Relaxed structures from a DFT study of interstitial Mg in HfO2 (Pca21)

They can include metastable forms and reference structures, such as a clean host or a free molecule. Learned potentials proposed many of the starting structures, and made any amorphous part.

A periodic cell (Hf32MgO64), relaxed in r2SCAN:
97
Lattice="10.4923 0 0 5.2462 -10.0601 0 5.2462 0 -10.1175" pbc="T T T"
Hf 10.636 -8.896 -10.069
Hf 15.903 -8.895 -10.092
Hf 8.027 -1.157 -10.099
Hf 13.305 -1.193 -10.066
O 14.52 -9.885 -8.853
O 11.854 -5.259 -8.889
O 17.105 -5.264 -8.89
O 9.261 -4.853 -8.894
O 14.479 -4.846 -8.874
O 19.796 -9.912 -8.808
O 6.666 -0.213 -8.821
O 11.895 -0.187 -8.837
O 5.903 -2.908 -8.411
O 8.609 -2.197 -8.388
O 11.19 -7.884 -8.301
O 16.423 -7.879 -8.29
O 8.557 -7.211 -8.322
O 13.823 -7.22 -8.328
O 11.15 -2.867 -8.322
O 13.815 -2.182 -8.245
Hf 7.686 -3.877 -7.706
Hf 12.861 -3.889 -7.705
Hf 12.929 -8.909 -7.576
Hf 18.177 -8.874 -7.594
Hf 10.304 -6.192 -7.603
Hf 15.527 -6.182 -7.565
Hf 10.283 -1.182 -7.574
Hf 5.141 -1.268 -7.518
O 14.104 -4.947 -6.397
O 14.306 -9.893 -6.318
O 9.063 -9.85 -6.324
O 6.506 -5.193 -6.324
O 11.6 -5.172 -6.347
O 9.035 -4.806 -6.342
O 11.674 -0.166 -6.319
O 6.397 -0.101 -6.321
O 7.087 -2.567 -6.213
O 7.164 -7.902 -5.762
O 12.39 -7.894 -5.801
O 9.786 -7.202 -5.805
O 15.037 -7.207 -5.783
O 12.403 -2.788 -5.813
O 4.584 -2.183 -5.666
O 9.788 -2.171 -5.741
Hf 10.643 -8.89 -5.063
Hf 8.078 -6.222 -5.061
Hf 13.222 -0.98 -5.079
Hf 15.877 -8.879 -5.047
Hf 13.277 -6.33 -5.014
Hf 10.623 -3.868 -5.045
Mg 13.924 -3.577 -5.01
Hf 8.067 -1.266 -4.956
Hf 6.053 -3.728 -4.901
O 14.666 -4.871 -3.853
O 9.242 -9.879 -3.794
O 14.52 -9.849 -3.778
O 12.049 -5.1 -3.849
O 9.377 -4.928 -3.797
O 6.622 -0.215 -3.789
O 11.884 -0.172 -3.774
O 6.718 -5.355 -3.722
O 3.267 -2.269 -3.392
O 11.253 -7.859 -3.3
O 8.611 -7.254 -3.253
O 5.941 -7.909 -3.238
O 13.833 -7.23 -3.229
O 11.147 -2.863 -3.197
O 8.584 -2.038 -3.072
O 5.902 -2.872 -3.016
Hf 7.736 -3.82 -2.568
Hf 7.671 -8.86 -2.494
Hf 12.946 -8.935 -2.515
Hf 10.325 -6.252 -2.505
Hf 5.104 -6.191 -2.541
Hf 5.045 -1.155 -2.509
Hf 10.326 -1.157 -2.475
Hf 12.91 -3.839 -2.393
O 9.067 -9.877 -1.263
O 6.459 -5.212 -1.264
O 11.704 -5.245 -1.29
O 3.829 -4.867 -1.283
O 9.092 -4.875 -1.284
O 6.432 -0.202 -1.258
O 14.318 -9.854 -1.22
O 1.209 -0.184 -1.226
O 4.467 -2.193 -0.775
O 7.146 -7.893 -0.712
O 12.387 -7.906 -0.726
O 4.537 -7.213 -0.702
O 9.771 -7.234 -0.736
O 1.883 -2.862 -0.689
O 9.785 -2.169 -0.681
O 7.176 -2.879 -0.61
Hf 8.024 -6.214 -0.016
Hf 13.291 -6.239 -0.012
Hf 10.608 -3.889 -0.025
Hf 5.405 -3.848 -0.049

A periodic cell (Hf32MgO64, atomic moments summing to 1.5 μB), relaxed in r2SCAN:
97
Lattice="10.4923 0 0 5.2462 -10.0601 0 5.2462 0 -10.1175" pbc="T T T"
Hf 10.671 -8.898 -10.108
Hf 15.903 -8.916 -10.101
Hf 13.324 -6.377 -10.066
Hf 10.682 -3.86 -10.082
Mg 13.85 -3.683 -10.008
Hf 8.004 -1.223 -10.018
Hf 16.542 -3.652 -9.886
O 14.911 -4.936 -9.028
O 12.359 -4.849 -9.036
O 19.773 -9.905 -8.855
O 14.542 -9.845 -8.814
O 9.505 -4.968 -8.831
O 11.914 -0.204 -8.828
O 6.661 -0.106 -8.771
O 17.394 -5.284 -8.741
O 13.826 -2.293 -8.463
O 11.327 -7.749 -8.414
O 16.485 -7.904 -8.318
O 8.634 -7.307 -8.306
O 13.884 -7.205 -8.271
O 11.175 -2.845 -8.217
O 8.575 -2.111 -8.19
O 5.938 -2.985 -7.886
Hf 15.672 -6.186 -7.623
Hf 5.105 -1.186 -7.573
Hf 12.991 -8.892 -7.543
Hf 18.18 -8.913 -7.548
Hf 10.28 -6.328 -7.476
Hf 7.787 -3.84 -7.467
Hf 10.312 -1.168 -7.543
Hf 12.93 -3.745 -7.362
O 11.705 -5.228 -6.4
O 14.341 -4.889 -6.381
O 9.101 -9.91 -6.323
O 14.326 -9.881 -6.27
O 6.477 -5.27 -6.272
O 9.091 -4.939 -6.272
O 6.463 -0.241 -6.277
O 11.706 -0.219 -6.283
O 7.159 -7.939 -5.764
O 12.365 -7.901 -5.789
O 15.033 -7.248 -5.778
O 4.435 -2.239 -5.846
O 9.758 -2.221 -5.768
O 9.756 -7.29 -5.748
O 12.352 -2.859 -5.658
O 7.203 -2.925 -5.591
Hf 13.315 -6.255 -5.091
Hf 5.408 -3.868 -5.105
Hf 10.675 -8.945 -4.994
Hf 15.894 -8.911 -5.008
Hf 8.01 -6.27 -5.007
Hf 10.608 -3.91 -5.043
Hf 8.063 -1.198 -4.987
Hf 13.298 -1.16 -5.005
O 11.86 -5.3 -3.852
O 9.285 -9.919 -3.779
O 14.552 -9.93 -3.753
O 6.612 -5.283 -3.798
O 9.242 -4.872 -3.784
O 14.518 -4.88 -3.848
O 6.665 -0.204 -3.754
O 11.91 -0.237 -3.743
O 13.815 -7.232 -3.286
O 5.903 -2.891 -3.258
O 11.16 -2.933 -3.288
O 3.372 -2.226 -3.309
O 5.956 -7.906 -3.246
O 11.188 -7.903 -3.213
O 8.585 -7.259 -3.241
O 8.578 -2.2 -3.199
Hf 7.627 -3.906 -2.628
Hf 12.952 -3.931 -2.63
Hf 7.697 -8.934 -2.506
Hf 12.943 -8.88 -2.523
Hf 5.071 -6.212 -2.533
Hf 10.309 -6.188 -2.467
Hf 10.356 -1.281 -2.466
Hf 5.044 -1.23 -2.468
O 9.066 -9.897 -1.254
O 14.335 -9.886 -1.266
O 6.345 -5.191 -1.278
O 8.851 -4.996 -1.341
O 3.809 -4.85 -1.269
O 11.755 -5.223 -1.24
O 1.167 -0.189 -1.214
O 6.453 -0.181 -1.25
O 2.043 -2.72 -1.077
O 7.155 -7.929 -0.754
O 4.545 -7.252 -0.765
O 7.176 -2.779 -0.791
O 12.433 -7.92 -0.704
O 9.805 -7.256 -0.723
O 9.804 -2.289 -0.661
O 4.578 -2.167 -0.644
Hf 13.35 -6.254 -0.003
Hf 8.012 -1.022 -0.027

A periodic cell (Hf32MgO64, charge -1, atomic moments summing to 0.7 μB), relaxed in r2SCAN:
97
Lattice="10.4923 0 0 5.2462 -10.0601 0 5.2462 0 -10.1175" pbc="T T T"
Hf 10.711 -8.867 -10.085
Hf 15.988 -8.828 -10.059
Hf 15.981 -3.836 -10.088
Hf 13.35 -1.198 -10.098
O 11.952 -5.203 -8.89
O 9.367 -4.836 -8.897
O 14.508 -4.779 -8.855
O 19.807 -9.888 -8.802
O 14.565 -9.807 -8.809
O 17.313 -5.169 -8.847
O 6.682 -0.178 -8.846
O 11.925 -0.166 -8.828
O 8.587 -7.263 -8.399
O 11.166 -7.915 -8.276
O 13.673 -7.218 -8.313
O 5.969 -2.799 -8.313
O 11.199 -2.81 -8.33
O 13.814 -2.154 -8.28
O 8.596 -2.094 -8.333
O 16.487 -7.77 -8.177
Hf 18.271 -9.031 -7.566
Hf 10.334 -6.194 -7.609
Hf 15.22 -6.215 -7.582
Hf 12.893 -3.815 -7.594
Hf 10.323 -1.133 -7.583
Hf 12.87 -8.913 -7.51
Hf 7.696 -3.675 -7.522
Hf 5.104 -1.156 -7.511
Mg 7.352 -6.358 -7.252
O 8.725 -5.127 -6.462
O 6.112 -5.043 -6.517
O 14.344 -9.863 -6.285
O 11.506 -5.12 -6.315
O 14.076 -4.922 -6.317
O 6.503 -0.24 -6.302
O 11.711 -0.166 -6.316
O 9.057 -9.927 -6.248
O 9.749 -7.294 -5.984
O 7.168 -7.776 -5.896
O 9.73 -2.243 -5.865
O 12.396 -2.812 -5.76
O 4.533 -2.231 -5.788
O 12.332 -7.864 -5.687
O 14.956 -7.223 -5.75
O 7.174 -2.83 -5.73
Hf 15.974 -8.851 -5.061
Hf 13.232 -6.233 -4.971
Hf 5.431 -3.869 -5.035
Hf 10.687 -3.773 -4.979
Hf 13.329 -1.2 -4.972
Hf 8.033 -1.11 -5.018
Hf 10.53 -8.676 -4.766
Hf 8.332 -6.533 -4.61
O 6.696 -5.202 -3.852
O 14.601 -9.837 -3.771
O 11.936 -5.182 -3.763
O 9.322 -4.799 -3.813
O 14.561 -4.849 -3.81
O 11.945 -0.16 -3.799
O 9.359 -9.998 -3.689
O 6.735 -0.161 -3.723
O 6.068 -7.82 -3.322
O 13.859 -7.183 -3.189
O 6.027 -2.846 -3.233
O 11.275 -2.802 -3.244
O 3.413 -2.211 -3.216
O 8.658 -2.158 -3.247
O 11.248 -7.949 -2.942
Hf 5.161 -6.167 -2.573
Hf 7.763 -3.866 -2.57
Hf 13.028 -8.895 -2.452
Hf 7.827 -8.82 -2.509
Hf 12.999 -3.842 -2.5
Hf 5.193 -1.184 -2.458
Hf 10.389 -1.125 -2.502
O 8.372 -6.806 -2.431
Hf 10.353 -6.188 -2.436
O 6.512 -5.175 -1.296
O 3.935 -4.786 -1.302
O 1.297 -0.166 -1.279
O 14.41 -9.865 -1.223
O 9.201 -9.779 -1.21
O 11.821 -5.193 -1.242
O 9.216 -4.686 -1.248
O 6.553 -0.187 -1.201
O 4.629 -7.173 -0.759
O 1.974 -2.811 -0.717
O 7.217 -2.837 -0.734
O 4.585 -2.128 -0.68
O 9.865 -2.125 -0.677
O 7.188 -7.953 -0.586
O 12.514 -7.899 -0.623
O 9.936 -7.073 -0.463
Hf 8.067 -6.196 -0.14
Hf 13.377 -6.154 -0.072
Hf 5.468 -3.842 -0.006
Hf 2.844 -1.093 -0.012

A periodic cell (Hf32MgO64, charge -2), relaxed in r2SCAN:
97
Lattice="10.4923 0 0 5.2462 -10.0601 0 5.2462 0 -10.1175" pbc="T T T"
Hf 16.033 -8.857 -10.109
Hf 16.02 -3.866 -10.105
Hf 13.275 -1.223 -10.092
Mg 13.31 -9.126 -9.811
Hf 7.943 -1.826 -9.716
O 6.664 -0.24 -9.035
O 9.466 -0.124 -9.002
O 11.924 -5.26 -8.887
O 14.479 -4.874 -8.877
O 19.794 -9.871 -8.834
O 17.015 -5.387 -8.831
O 9.345 -4.934 -8.845
O 12.014 -0.161 -8.834
O 13.946 -7.535 -8.689
O 11.227 -2.863 -8.363
O 6.026 -2.759 -8.383
O 16.461 -7.945 -8.252
O 8.632 -7.233 -8.328
O 13.87 -2.184 -8.28
O 11.288 -7.929 -8.198
O 8.65 -2.235 -7.871
Hf 18.22 -8.864 -7.571
Hf 10.38 -6.241 -7.558
Hf 15.461 -6.245 -7.589
Hf 7.675 -3.986 -7.637
Hf 12.965 -3.888 -7.608
Hf 10.392 -1.183 -7.557
Hf 5.157 -1.081 -7.603
Hf 13.041 -8.385 -7.075
O 9.108 -9.857 -6.322
O 14.382 -9.861 -6.33
O 6.425 -5.274 -6.329
O 11.666 -5.13 -6.327
O 9.074 -4.88 -6.338
O 14.422 -4.717 -6.327
O 11.762 -0.199 -6.329
O 6.498 -0.084 -6.325
O 14.931 -7.351 -5.88
O 7.169 -7.905 -5.758
O 12.425 -2.859 -5.818
O 4.607 -2.105 -5.787
O 9.814 -7.215 -5.739
O 7.159 -2.875 -5.733
O 9.849 -2.094 -5.65
O 12.369 -7.955 -5.233
Hf 15.916 -8.959 -5.066
Hf 8.02 -6.195 -5.063
Hf 13.267 -6.133 -5.123
Hf 5.427 -3.825 -5.065
Hf 10.605 -3.844 -5.073
Hf 8.046 -1.175 -5.083
Hf 13.306 -1.207 -5.104
Hf 10.6 -8.945 -4.964
O 9.211 -9.907 -3.781
O 14.514 -9.863 -3.771
O 6.643 -5.186 -3.818
O 11.844 -5.239 -3.82
O 9.237 -4.83 -3.824
O 14.518 -4.848 -3.836
O 6.602 -0.252 -3.771
O 11.898 -0.229 -3.837
O 5.94 -7.831 -3.351
O 8.547 -7.177 -3.253
O 11.162 -2.877 -3.344
O 3.333 -2.206 -3.32
O 13.813 -7.175 -3.187
O 5.904 -2.853 -3.181
O 8.549 -2.152 -3.233
O 11.088 -7.982 -3.066
Hf 7.639 -8.893 -2.607
Hf 12.922 -8.88 -2.565
Hf 5.042 -6.196 -2.566
Hf 12.902 -3.861 -2.617
Hf 7.675 -3.827 -2.56
Hf 10.312 -6.206 -2.543
Hf 4.991 -1.165 -2.45
Hf 10.336 -1.228 -2.479
O 6.241 -9.96 -1.421
O 9.077 -9.671 -1.3
O 6.47 -5.225 -1.304
O 11.755 -5.208 -1.285
O 3.832 -4.801 -1.304
O 9.11 -4.795 -1.319
O 14.219 -9.876 -1.231
O 6.422 -0.237 -1.225
O 12.157 -2.65 -1.095
O 12.46 -7.879 -0.693
O 7.129 -7.816 -0.745
O 4.541 -7.148 -0.729
O 9.842 -7.13 -0.738
O 7.134 -2.885 -0.715
O 4.42 -2.251 -0.695
O 9.744 -2.177 -0.696
Hf 8.079 -6.117 -0.092
Hf 5.269 -8.862 -0.014
Hf 13.284 -6.122 -0.002
Hf 5.421 -3.908 -0.021

A periodic cell (Hf32MgO64, charge -2), relaxed in r2SCAN:
97
Lattice="10.4923 0 0 5.2462 -10.0601 0 5.2462 0 -10.1175" pbc="T T T"
Hf 16.224 -8.817 -10.091
Hf 18.612 -6.142 -10.063
Hf 10.651 -3.88 -10.053
Hf 8.068 -1.419 -10
Mg 13.524 -8.793 -9.778
O 14.836 -10.032 -9.049
O 6.888 -0.04 -9.043
O 19.922 -9.902 -8.856
O 14.517 -4.851 -8.861
O 9.174 -4.704 -8.898
O 12.128 -0.099 -8.851
O 17.118 -5.234 -8.835
O 11.945 -5.135 -8.813
O 11.364 -7.782 -8.586
O 13.888 -7.341 -8.497
O 6.038 -2.785 -8.411
O 16.556 -7.844 -8.278
O 8.72 -7.211 -8.252
O 11.23 -2.773 -8.344
O 13.872 -2.191 -8.316
O 8.594 -2.186 -8.209
Hf 15.495 -6.218 -7.606
Hf 7.712 -3.937 -7.552
Hf 5.128 -1.176 -7.582
Hf 10.342 -1.134 -7.572
Hf 18.29 -8.84 -7.539
Hf 12.924 -3.81 -7.533
Hf 10.549 -6.502 -7.23
Hf 12.712 -8.482 -7.089
O 14.336 -9.873 -6.379
O 6.48 -0.234 -6.353
O 11.715 -0.159 -6.365
O 9.086 -9.889 -6.318
O 6.399 -5.238 -6.321
O 9.028 -4.855 -6.271
O 14.321 -4.825 -6.349
O 11.645 -5.053 -6.234
O 14.916 -7.267 -5.889
O 7.12 -2.872 -5.769
O 12.355 -2.796 -5.773
O 4.519 -2.179 -5.819
O 9.751 -2.146 -5.758
O 7.167 -7.889 -5.746
O 9.773 -7.084 -5.383
Hf 15.851 -8.911 -5.128
Hf 13.151 -6.246 -5.08
Hf 5.359 -3.86 -5.06
Hf 13.268 -1.167 -5.067
Hf 7.99 -1.141 -5.11
Hf 10.653 -8.887 -5.006
O 12.631 -8.267 -4.955
Hf 7.97 -6.173 -4.99
Hf 10.555 -3.828 -5.01
O 11.811 -0.233 -3.876
O 9.159 -9.869 -3.779
O 14.481 -9.88 -3.836
O 11.784 -5.28 -3.761
O 6.578 -5.189 -3.781
O 14.454 -4.833 -3.838
O 6.529 -0.325 -3.781
O 9.182 -4.8 -3.745
O 5.869 -7.872 -3.35
O 3.284 -2.21 -3.288
O 8.517 -2.169 -3.273
O 5.871 -2.875 -3.217
O 11.156 -2.876 -3.227
O 8.451 -7.147 -3.145
O 13.791 -7.106 -3.119
O 11.049 -7.991 -3.01
Hf 12.901 -8.862 -2.678
Hf 7.593 -8.922 -2.628
Hf 12.897 -3.919 -2.578
Hf 10.258 -1.164 -2.561
Hf 5.024 -6.191 -2.544
Hf 10.238 -6.243 -2.507
Hf 7.633 -3.813 -2.534
Hf 4.993 -1.166 -2.505
O 1.016 -0.052 -1.404
O 8.823 -9.971 -1.264
O 14.207 -9.885 -1.313
O 3.81 -4.834 -1.299
O 9.057 -4.84 -1.251
O 6.408 -0.203 -1.26
O 11.663 -5.257 -1.242
O 6.428 -5.193 -1.243
O 7.152 -7.812 -0.846
O 12.381 -2.911 -0.784
O 12.545 -7.849 -0.719
O 4.567 -7.14 -0.726
O 7.171 -2.853 -0.72
O 4.538 -2.237 -0.734
O 9.795 -2.185 -0.745
O 9.745 -7.302 -0.65
Hf 5.365 -8.849 -0.042
Hf 7.965 -6.074 -0.006
Hf 10.654 -3.881 -0.013
Hf 8.066 -1.198 -0.014

A periodic cell (Hf32MgO64, charge -2), relaxed in r2SCAN:
97
Lattice="10.4923 0 0 5.2462 -10.0601 0 5.2462 0 -10.1175" pbc="T T T"
Hf 10.723 -8.868 -10.099
Hf 15.993 -8.821 -10.069
Hf 15.987 -3.843 -10.087
Hf 13.357 -1.199 -10.095
O 11.962 -5.199 -8.892
O 17.327 -5.156 -8.85
O 9.377 -4.84 -8.912
O 6.686 -0.174 -8.852
O 19.813 -9.886 -8.807
O 14.569 -9.806 -8.814
O 14.52 -4.785 -8.848
O 11.931 -0.162 -8.82
O 8.575 -7.252 -8.416
O 11.168 -7.916 -8.292
O 13.667 -7.221 -8.312
O 5.969 -2.794 -8.313
O 11.197 -2.81 -8.326
O 13.815 -2.159 -8.281
O 8.6 -2.089 -8.331
O 16.473 -7.768 -8.195
Hf 18.278 -9.015 -7.562
Hf 10.325 -6.204 -7.611
Hf 15.213 -6.229 -7.57
Hf 12.892 -3.817 -7.592
Hf 10.328 -1.122 -7.584
Hf 12.859 -8.915 -7.502
Hf 7.695 -3.663 -7.518
Hf 5.105 -1.149 -7.507
Mg 7.356 -6.342 -7.25
O 8.73 -5.111 -6.477
O 6.103 -5.039 -6.522
O 9.049 -9.949 -6.263
O 14.355 -9.853 -6.288
O 11.493 -5.125 -6.311
O 14.057 -4.935 -6.319
O 6.542 -0.282 -6.325
O 11.717 -0.168 -6.313
O 9.696 -7.329 -6.051
O 7.133 -7.765 -5.929
O 9.736 -2.232 -5.858
O 12.399 -2.811 -5.762
O 4.537 -2.241 -5.79
O 12.307 -7.865 -5.693
O 14.939 -7.226 -5.739
O 7.184 -2.84 -5.713
Hf 15.99 -8.847 -5.061
Hf 13.205 -6.238 -4.97
Hf 5.436 -3.873 -5.027
Hf 10.684 -3.771 -4.976
Hf 13.334 -1.194 -4.975
Hf 8.033 -1.099 -5.016
Hf 10.475 -8.594 -4.687
Hf 8.372 -6.538 -4.606
O 6.691 -5.206 -3.851
O 14.595 -9.832 -3.775
O 11.944 -5.156 -3.76
O 14.559 -4.855 -3.817
O 9.304 -4.756 -3.814
O 11.934 -0.175 -3.801
O 9.359 -10.02 -3.681
O 6.731 -0.167 -3.716
O 6.047 -7.834 -3.309
O 13.833 -7.177 -3.181
O 6.027 -2.852 -3.227
O 11.273 -2.798 -3.238
O 3.419 -2.218 -3.22
O 8.652 -2.146 -3.232
O 11.229 -7.99 -2.84
Hf 5.162 -6.168 -2.58
Hf 7.768 -3.872 -2.573
Hf 7.848 -8.806 -2.547
Hf 10.35 -6.186 -2.461
Hf 13.004 -3.838 -2.496
Hf 5.201 -1.182 -2.457
Hf 10.39 -1.121 -2.505
Hf 13.026 -8.904 -2.445
O 8.37 -6.794 -2.441
O 6.516 -5.179 -1.299
O 3.948 -4.784 -1.311
O 1.298 -0.18 -1.275
O 14.417 -9.868 -1.225
O 9.207 -9.781 -1.213
O 11.838 -5.195 -1.241
O 9.221 -4.685 -1.246
O 6.567 -0.204 -1.19
O 4.633 -7.172 -0.766
O 1.98 -2.811 -0.71
O 7.222 -2.841 -0.726
O 4.587 -2.131 -0.679
O 9.869 -2.129 -0.672
O 7.194 -7.952 -0.593
O 12.534 -7.914 -0.599
O 9.932 -7.072 -0.46
Hf 8.074 -6.202 -0.144
Hf 13.38 -6.152 -0.08
Hf 5.475 -3.844 -0.01
Hf 2.846 -1.083 -0.017

A periodic cell (Hf32MgO64, charge -2), relaxed in r2SCAN:
97
Lattice="10.4923 0 0 5.2462 -10.0601 0 5.2462 0 -10.1175" pbc="T T T"
Hf 10.68 -8.932 -10.114
Hf 15.916 -8.938 -10.114
Hf 18.627 -6.276 -10.097
Hf 10.716 -3.899 -10.072
Hf 13.341 -6.394 -10.017
Mg 13.874 -3.748 -10.02
Hf 16.559 -3.75 -9.947
Hf 8.087 -1.33 -9.942
O 14.979 -5.068 -9.131
O 12.412 -4.817 -9.046
O 9.559 -5.032 -8.857
O 6.636 -0.201 -8.851
O 19.725 -9.906 -8.838
O 14.547 -9.846 -8.813
O 11.899 -0.248 -8.847
O 17.404 -5.319 -8.742
O 13.907 -2.396 -8.649
O 11.321 -7.792 -8.41
O 16.494 -7.932 -8.332
O 8.653 -7.326 -8.271
O 13.885 -7.247 -8.243
O 11.147 -2.845 -8.179
O 5.906 -2.907 -8.013
O 8.599 -1.995 -8.025
Hf 12.946 -8.969 -7.572
Hf 15.684 -6.211 -7.629
Hf 7.762 -3.776 -7.557
Hf 18.192 -8.982 -7.535
Hf 4.887 -1.216 -7.478
Hf 10.362 -1.115 -7.494
Hf 10.307 -6.339 -7.448
Hf 12.904 -3.498 -7.275
O 11.717 -5.183 -6.413
O 14.348 -4.821 -6.446
O 14.324 -9.829 -6.256
O 6.479 -5.225 -6.312
O 9.085 -4.895 -6.328
O 6.471 -0.227 -6.308
O 9.191 -9.702 -6.229
O 11.656 -0.095 -6.229
O 7.146 -7.88 -5.773
O 12.36 -7.866 -5.831
O 15.039 -7.177 -5.758
O 9.803 -7.19 -5.672
O 4.54 -2.201 -5.706
O 9.835 -2.161 -5.694
O 7.21 -2.907 -5.619
O 12.387 -2.97 -5.402
Hf 13.294 -6.191 -5.156
Hf 5.422 -3.888 -5.1
Hf 13.291 -1.146 -5.094
Hf 10.696 -8.93 -4.991
Hf 15.867 -8.851 -4.965
Hf 8.01 -6.241 -5.046
Hf 10.585 -3.932 -5.042
Hf 8.07 -1.193 -5.013
O 14.481 -4.866 -3.87
O 9.294 -9.911 -3.754
O 6.591 -5.288 -3.815
O 11.835 -5.337 -3.846
O 9.207 -4.877 -3.802
O 6.67 -0.204 -3.775
O 11.899 -0.238 -3.751
O 14.542 -9.92 -3.739
O 8.571 -7.264 -3.253
O 13.811 -7.242 -3.322
O 3.367 -2.216 -3.266
O 5.959 -7.894 -3.212
O 11.194 -7.921 -3.177
O 11.076 -3.017 -3.238
O 5.9 -2.911 -3.24
O 8.557 -2.195 -3.204
Hf 12.91 -3.887 -2.66
Hf 7.623 -3.906 -2.635
Hf 7.705 -8.966 -2.498
Hf 12.958 -8.889 -2.528
Hf 5.037 -6.203 -2.547
Hf 10.278 -6.216 -2.491
Hf 10.392 -1.303 -2.467
Hf 5.019 -1.234 -2.492
O 8.829 -5.036 -1.368
O 14.34 -9.902 -1.258
O 6.32 -5.209 -1.29
O 3.775 -4.845 -1.284
O 6.458 -0.204 -1.266
O 1.15 -0.142 -1.259
O 9.072 -9.95 -1.232
O 11.751 -5.239 -1.247
O 12.379 -2.599 -1.127
O 4.547 -7.267 -0.78
O 7.187 -2.814 -0.811
O 7.169 -7.939 -0.728
O 12.452 -7.935 -0.694
O 9.802 -7.297 -0.75
O 9.835 -2.307 -0.695
O 4.586 -2.202 -0.614
Hf 8.029 -1.07 -0.05
